Computed properties of VBiAl2O6 (R3)

VBiAl2O6 was modelled from BiRuO3 (R3c; itself made from BiFeO3 by substitution) by replacing Ru by Al, then replacing 50% of the Bi by Sc in an ordered pattern, then replacing Sc by V.

Method
GPAW relaxed the cell in PBE, with GPAW's PBE PAW data sets, plane waves to 800 eV, Gaussian smearing of 0.1 eV. That geometry also served for r2SCAN (VASP). A copy was also relaxed with the machine-learned potential PET-OMat-S.

Computing times, on virtual CPUs of a shared server
Method | k-points | One run
PBE (GPAW) | 8×8×8 | 3.3 min on 8 CPUs
r2SCAN (VASP) | 8×8×8 | not given
PET-OMat-S | n/a | under 1 s on 1 CPU
One run is the wall time to compute the 10-atom cell from scratch, at fixed geometry with those k-points, plus any analysis of its bands, orbitals and charges, which differs between methods.

The density of states is a broadened average over interpolated bands, and can be 20% or more from the value at the Fermi level itself. PBE often misses the gap of magnetic compounds like this one. The spins were started parallel, and another order may lie lower.

Structure
Trigonal, R3 (No. 146, hexagonal axes), with a = 5.222 Å, c = 13.521 Å
O 9b (0.3413, 0.2916, 0.2108), 9b (0.0176, 0.4437, 0.0494)
Al 3a (0, 0, 0.7888), 3a (0, 0, 0.2787)
V 3a (0, 0, 0.4850)
Bi 3a (0, 0, 0.0129)

Properties
Property | Method and value
Formation energy (eV/atom) | PBE gives −2.191
Spin moment per atom (μB) | PBE gives 0.20, r2SCAN gives 0.20
Volume per atom (Å³) | PBE gives 10.64, PET-OMat-S gives 10.62
Bulk modulus (GPa) | PET-OMat-S gives 164
Density of states at E_F (states/eV per atom) | PBE gives 0.54, r2SCAN gives 0.45

It has no band gap in PBE, and the states at the Fermi level are mainly V d.

Stability
At 0 K, PET-OMat-S finds no imaginary vibration in a supercell of 80 atoms.